Relaxed structures from a DFT study of Na on C's site in SiC (F-43m); Na relaxed off the site

They can include metastable forms, forms that only their symmetry keeps from distorting, and reference structures, such as a clean host or a free molecule. Many lattices were held, and may come from another functional.

A supercell with the defect (31 C, 1 Na and 32 Si atoms, charge +3), relaxed in r2SCAN:
64
Lattice="0 8.7081 0 -8.7081 0 0 0 0 8.7081" pbc="T T T"
C -3.258 1.084 1.084
C -5.439 3.27 1.059
C -1.136 3.304 1.063
C -7.625 5.451 1.084
C -3.257 5.452 1.075
C -5.404 7.572 1.061
C -1.083 7.626 1.107
Na -7.039 1.685 1.648
Si -4.321 2.163 2.162
Si -6.545 4.39 2.163
Si -2.22 4.398 2.189
Si -4.312 6.49 2.189
Si -0.019 6.516 2.175
Si -2.193 8.691 2.174
Si -0.387 2.44 2.445
Si -6.279 8.329 2.434
C -5.447 1.063 3.261
C -1.138 1.06 3.307
C -7.648 3.265 3.264
C -3.279 3.262 3.263
C -5.446 5.43 3.263
C -1.101 5.444 3.27
C -7.649 7.57 3.307
C -3.265 7.608 3.269
Si -6.547 2.162 4.385
Si -2.221 2.188 4.399
Si -4.353 4.357 4.356
Si -0.029 4.385 4.386
Si -6.521 6.49 4.397
Si -2.178 6.532 4.369
Si -4.326 8.681 4.383
Si -0.004 8.704 4.385
C -3.259 1.073 5.45
C -5.447 3.262 5.429
C -1.1 3.268 5.446
C -3.267 5.442 5.442
C -5.441 7.609 5.445
C -7.625 1.084 5.45
C -7.635 5.451 5.45
C -1.088 7.621 5.452
Si -4.309 2.188 6.486
Si -0.017 2.172 6.518
Si -6.52 4.4 6.486
Si -2.176 4.369 6.532
Si -4.34 6.533 6.531
Si -0.008 6.545 6.546
Si -6.536 8.692 6.517
Si -2.163 8.7 6.546
C -5.403 1.062 7.572
C -1.08 1.105 7.629
C -7.646 3.305 7.573
C -3.263 3.269 7.608
C -5.439 5.446 7.607
C -1.087 5.45 7.622
C -7.603 7.628 7.628
C -3.258 7.621 7.622
Si -6.251 2.456 8.31
Si -2.191 2.173 8.692
Si -4.319 4.39 8.68
Si -0.003 4.385 8.706
Si -6.535 6.517 8.691
Si -2.163 6.545 8.701
Si -4.324 8.705 8.706
Si -0.013 8.693 8.7

A supercell with the defect (107 C, 1 Na and 108 Si atoms, charge +3), relaxed in r2SCAN:
216
Lattice="0 13.0622 0 -13.0622 0 0 0 0 13.0622" pbc="T T T"
Si -2.181 10.882 0.001
C -7.607 1.082 1.08
C -3.269 1.09 1.092
C -9.784 3.28 1.052
C -5.443 3.267 1.087
C -1.141 3.31 1.066
C -11.981 5.457 1.081
C -7.607 5.456 1.091
C -3.288 5.463 1.079
C -9.795 7.62 1.087
C -5.44 7.623 1.085
C -1.094 7.622 1.088
C -11.973 9.793 1.092
C -7.6 9.775 1.079
C -3.265 9.797 1.091
C -9.753 11.92 1.065
C -5.441 11.969 1.088
C -1.089 11.974 1.113
Na -11.38 1.703 1.612
Si -8.661 2.166 2.161
Si -4.363 2.177 2.178
Si -10.897 4.404 2.162
Si -6.525 4.357 2.176
Si -2.239 4.416 2.193
Si -8.705 6.538 2.176
Si -4.368 6.543 2.181
Si -0.011 6.548 2.179
Si -10.886 8.7 2.178
Si -6.52 8.696 2.181
Si -2.187 8.705 2.179
Si -8.649 10.825 2.192
Si -4.358 10.876 2.179
Si -0.019 10.851 2.179
Si -2.211 13.044 2.178
Si -6.516 13.052 2.179
Si -0.391 2.431 2.444
Si -10.644 12.682 2.428
C -9.805 1.062 3.255
C -5.444 1.086 3.267
C -1.15 1.061 3.318
C -12.003 3.263 3.259
C -7.627 3.261 3.259
C -3.277 3.271 3.273
C -9.802 5.436 3.26
C -5.449 5.443 3.266
C -1.1 5.454 3.269
C -11.976 7.619 3.268
C -7.62 7.614 3.266
C -3.273 7.62 3.268
C -9.792 9.786 3.273
C -5.444 9.79 3.268
C -1.097 9.786 3.273
C -12.003 11.913 3.317
C -7.61 11.964 3.268
C -3.276 11.966 3.272
Si -10.901 2.162 4.392
Si -6.528 2.175 4.356
Si -2.242 2.189 4.419
Si -8.711 4.351 4.351
Si -4.369 4.365 4.366
Si -0.029 4.395 4.394
Si -10.887 6.536 4.356
Si -6.533 6.53 4.358
Si -2.192 6.544 4.367
Si -8.699 8.694 4.365
Si -4.357 8.706 4.361
Si -0.01 8.699 4.361
Si -10.875 10.822 4.416
Si -6.52 10.871 4.366
Si -2.187 10.876 4.36
Si -8.672 13.035 4.39
Si -4.364 13.053 4.361
Si -0.011 13.052 4.393
C -7.616 1.089 5.447
C -9.805 3.258 5.433
C -5.449 3.264 5.443
C -11.973 5.449 5.449
C -7.626 5.437 5.437
C -3.272 5.445 5.446
C -9.798 7.614 5.443
C -5.446 7.617 5.444
C -1.095 7.619 5.449
C -7.618 9.791 5.446
C -3.269 9.794 5.447
C -5.444 11.968 5.449
C -1.097 11.966 5.45
C -11.983 1.08 5.452
C -3.29 1.078 5.466
C -1.1 3.268 5.454
C -11.985 9.773 5.465
C -9.796 11.964 5.452
Si -8.708 2.175 6.533
Si -4.368 2.18 6.544
Si -0.01 2.177 6.546
Si -10.887 4.355 6.534
Si -6.533 4.358 6.529
Si -2.192 4.365 6.544
Si -8.705 6.53 6.529
Si -4.359 6.536 6.536
Si -0.009 6.539 6.54
Si -10.883 8.695 6.543
Si -6.528 8.705 6.535
Si -2.183 8.71 6.538
Si -8.698 10.872 6.543
Si -4.354 10.88 6.538
Si -0.007 10.878 6.545
Si -10.885 13.053 6.546
Si -6.524 13.054 6.539
Si -2.185 13.055 6.545
C -9.797 1.087 7.619
C -5.442 1.085 7.622
C -1.093 1.087 7.623
C -11.976 3.266 7.619
C -7.621 3.265 7.613
C -3.271 3.266 7.621
C -9.798 5.442 7.613
C -5.445 5.443 7.617
C -1.094 5.446 7.621
C -11.977 7.621 7.622
C -7.62 7.618 7.617
C -3.268 7.621 7.622
C -9.797 9.792 7.62
C -5.442 9.795 7.622
C -1.093 9.797 7.627
C -11.976 11.97 7.623
C -7.616 11.969 7.621
C -3.266 11.97 7.627
Si -10.886 2.177 8.699
Si -6.519 2.181 8.693
Si -2.185 2.178 8.707
Si -8.696 4.367 8.691
Si -4.355 4.36 8.705
Si -0.009 4.358 8.699
Si -10.882 6.544 8.693
Si -6.526 6.537 8.703
Si -2.182 6.537 8.71
Si -8.702 8.708 8.705
Si -4.353 8.71 8.71
Si -0.004 8.711 8.711
Si -10.885 10.878 8.706
Si -6.526 10.881 8.71
Si -2.178 10.884 8.715
Si -8.704 13.053 8.699
Si -4.352 13.058 8.712
Si -0.004 13.059 8.707
C -11.972 1.091 9.795
C -7.597 1.077 9.773
C -3.263 1.089 9.8
C -9.79 3.273 9.786
C -5.441 3.266 9.79
C -1.093 3.269 9.792
C -7.616 5.447 9.789
C -3.267 5.445 9.796
C -11.985 5.465 9.773
C -9.796 7.621 9.789
C -5.441 7.622 9.795
C -1.092 7.625 9.798
C -11.973 9.799 9.799
C -7.617 9.796 9.795
C -3.264 9.799 9.8
C -9.794 11.969 9.792
C -5.438 11.97 9.798
C -1.084 11.978 9.805
Si -8.637 2.192 10.816
Si -10.87 4.425 10.817
Si -4.356 2.178 10.877
Si -0.013 2.173 10.858
Si -6.515 4.368 10.868
Si -2.184 4.357 10.879
Si -8.694 6.548 10.868
Si -4.351 6.538 10.88
Si -0.008 6.545 10.879
Si -10.884 8.706 10.876
Si -6.524 8.711 10.88
Si -2.178 8.714 10.885
Si -8.705 10.878 10.878
Si -4.348 10.884 10.885
Si -0.003 10.884 10.885
Si -10.889 13.049 10.857
Si -6.518 13.055 10.879
Si -2.177 13.06 10.886
C -9.75 1.068 11.922
C -11.994 3.311 11.924
C -5.44 1.087 11.97
C -1.079 1.108 11.986
C -7.605 3.272 11.961
C -3.273 3.269 11.969
C -5.441 5.448 11.968
C -1.094 5.446 11.969
C -9.791 5.458 11.961
C -11.976 7.623 11.969
C -7.614 7.622 11.968
C -3.265 7.625 11.971
C -9.793 9.789 11.968
C -5.437 9.798 11.971
C -1.085 9.803 11.979
C -11.954 11.981 11.984
C -7.616 11.969 11.969
C -3.259 11.978 11.98
Si -10.569 2.492 12.634
Si -2.208 2.175 13.049
Si -8.653 4.41 13.033
Si -10.887 10.854 13.048
Si -6.513 2.179 13.052
Si -4.362 4.359 13.054
Si -0.007 4.393 13.058
Si -6.518 6.544 13.053
Si -2.184 6.544 13.056
Si -10.884 6.55 13.052
Si -8.703 8.701 13.054
Si -4.351 8.712 13.059
Si -0.004 8.707 13.059
Si -6.519 10.879 13.056
Si -0.021 13.037 13.058
Si -8.67 13.055 13.057
Si -4.356 13.058 13.06

A supercell with the defect (31 C, 1 Na and 32 Si atoms, charge +3), relaxed in HSE06 with r2SCAN's correction to the forces for the k-mesh:
64
Lattice="0 8.6873 0 -8.6873 0 0 0 0 8.6873" pbc="T T T"
C -3.252 1.081 1.081
C -5.434 3.256 1.059
C -1.134 3.297 1.059
C -7.608 5.438 1.081
C -3.252 5.438 1.069
C -5.393 7.555 1.058
C -1.08 7.61 1.102
Na -7.043 1.658 1.657
Si -4.312 2.159 2.155
Si -6.53 4.379 2.155
Si -2.217 4.391 2.179
Si -4.3 6.474 2.179
Si -0.017 6.504 2.165
Si -2.186 8.673 2.165
Si -0.394 2.451 2.446
Si -6.245 8.301 2.439
C -5.434 1.06 3.256
C -1.135 1.06 3.297
C -7.63 3.259 3.258
C -3.272 3.254 3.253
C -5.435 5.418 3.254
C -1.1 5.431 3.26
C -7.63 7.555 3.296
C -3.259 7.59 3.259
Si -4.342 4.348 4.344
Si -6.53 2.16 4.375
Si -2.217 2.183 4.387
Si -0.029 4.379 4.375
Si -6.506 6.473 4.386
Si -2.172 6.518 4.355
Si -4.312 8.661 4.373
Si -0.003 8.686 4.372
C -7.608 1.081 5.437
C -3.252 1.069 5.437
C -5.435 3.254 5.417
C -1.1 3.26 5.43
C -7.62 5.438 5.437
C -3.261 5.428 5.428
C -5.429 7.59 5.43
C -1.087 7.603 5.437
Si -4.3 2.183 6.469
Si -0.017 2.17 6.499
Si -6.506 4.39 6.47
Si -2.172 4.36 6.514
Si -4.33 6.518 6.514
Si -0.008 6.532 6.528
Si -6.519 8.672 6.499
Si -2.157 8.682 6.528
C -5.391 1.058 7.553
C -1.08 1.103 7.609
C -7.631 3.297 7.553
C -3.259 3.26 7.59
C -5.429 5.431 7.59
C -1.087 5.437 7.602
C -7.587 7.609 7.608
C -3.252 7.603 7.602
Si -6.248 2.44 8.297
Si -2.186 2.169 8.669
Si -4.313 4.377 8.657
Si -0.003 4.376 8.682
Si -6.52 6.504 8.668
Si -2.157 6.532 8.677
Si -4.314 8.686 8.681
Si -0.012 8.676 8.67

A supercell with the defect (31 C, 1 Na and 32 Si atoms, charge +3), relaxed in PBEsol with r2SCAN's correction to the forces for the k-mesh:
64
Lattice="0 8.7165 0 -8.7165 0 0 0 0 8.7165" pbc="T T T"
C -3.263 1.087 1.085
C -5.456 3.264 1.072
C -1.138 3.312 1.058
C -7.632 5.457 1.085
C -3.264 5.456 1.072
C -5.406 7.581 1.057
C -1.083 7.635 1.106
Na -7.125 1.603 1.643
Si -4.33 2.168 2.164
Si -6.551 4.389 2.164
Si -2.224 4.407 2.186
Si -4.313 6.496 2.186
Si -0.013 6.527 2.173
Si -2.192 8.707 2.173
Si -0.409 2.493 2.481
Si -6.231 8.314 2.476
C -5.446 1.073 3.272
C -1.136 1.062 3.308
C -7.647 3.275 3.273
C -3.282 3.266 3.264
C -5.452 5.437 3.264
C -1.102 5.452 3.27
C -7.657 7.583 3.308
C -3.267 7.618 3.269
Si -0.001 0.001 4.386
Si -6.548 2.171 4.387
Si -2.224 2.192 4.4
Si -4.355 4.364 4.358
Si -0.027 4.396 4.39
Si -6.527 6.496 4.4
Si -2.178 6.541 4.37
Si -4.325 8.692 4.388
C -5.452 3.267 5.436
C -1.103 3.273 5.449
C -3.271 5.448 5.446
C -5.446 7.616 5.448
C -7.632 1.087 5.455
C -3.262 1.074 5.457
C -7.644 5.457 5.457
C -1.089 7.63 5.455
Si -4.316 2.193 6.494
Si -0.015 2.181 6.518
Si -6.526 4.403 6.494
Si -2.179 4.375 6.536
Si -4.344 6.54 6.536
Si -0.009 6.551 6.546
Si -6.538 8.704 6.518
Si -2.168 8.71 6.546
C -5.407 1.059 7.578
C -1.087 1.11 7.629
C -7.659 3.311 7.578
C -3.269 3.272 7.616
C -5.447 5.45 7.616
C -1.09 5.457 7.627
C -7.609 7.631 7.628
C -3.262 7.629 7.627
Si -6.265 2.453 8.33
Si -4.327 0 8.71
Si -2.194 2.18 8.7
Si -4.331 4.388 8.687
Si -0.002 4.392 8.71
Si -6.539 6.525 8.699
Si -2.167 6.552 8.704
Si -0.042 8.676 8.66
